Relaxed structures: Ta2C

Films of Ta2C with (001) faces were cut to different thicknesses. Each has the bulk's composition, and bare surfaces. The in-plane lattice was held at the bulk's, and all atoms relaxed.

The (001) surface of Ta2C (Pbcn), 5.4 Å film, relaxed in PBEsol (VASP):
12
Lattice="4.901 0 0 0 6.2073 0 0 0 17.5285" pbc="T T F"
Ta 1.516 1.168 6.823
Ta 0.934 4.272 6.823
C 4.841 2.396 7.293
C 2.51 5.5 7.293
Ta 3.854 0.667 8.253
Ta 3.498 3.771 8.253
Ta 1.403 2.437 9.275
Ta 1.048 5.54 9.275
C 2.391 0.707 10.235
C 0.06 3.811 10.235
Ta 3.967 1.935 10.706
Ta 3.385 5.039 10.706

The (001) surface of Ta2C (Pbcn), 8.1 Å film, relaxed in PBEsol (VASP):
18
Lattice="4.901 0 0 0 6.2073 0 0 0 20.2126" pbc="T T F"
Ta 1.449 1.059 6.79
Ta 1.001 4.162 6.79
C 4.79 2.333 7.293
C 2.561 5.437 7.293
Ta 3.805 0.582 8.336
Ta 3.546 3.685 8.336
Ta 1.258 2.265 9.205
Ta 1.192 5.368 9.205
C 2.451 0.696 10.106
C 0 3.8 10.106
Ta 3.643 2.265 11.008
Ta 3.709 5.368 11.008
Ta 1.096 0.582 11.877
Ta 1.355 3.685 11.877
C 0.111 2.333 12.919
C 2.34 5.437 12.919
Ta 3.452 1.059 13.423
Ta 3.9 4.162 13.423

The (001) surface of Ta2C (Pbcn), 10.7 Å film, relaxed in PBEsol (VASP):
24
Lattice="4.901 0 0 0 6.2073 0 0 0 22.8966" pbc="T T F"
Ta 1.464 1.181 6.815
Ta 0.987 4.284 6.815
C 4.791 2.439 7.298
C 2.561 5.542 7.298
Ta 3.816 0.678 8.335
Ta 3.535 3.781 8.335
Ta 1.28 2.38 9.218
Ta 1.171 5.483 9.218
C 2.506 0.783 10.093
C 4.846 3.887 10.093
Ta 3.671 2.358 11.044
Ta 3.681 5.461 11.044
Ta 1.22 0.746 11.853
Ta 1.231 3.85 11.853
C 0.055 2.321 12.803
C 2.395 5.424 12.803
Ta 3.73 0.724 13.678
Ta 3.621 3.828 13.678
Ta 1.366 2.426 14.561
Ta 1.085 5.53 14.561
C 2.34 0.665 15.599
C 0.11 3.769 15.599
Ta 3.914 1.923 16.082
Ta 3.437 5.027 16.082
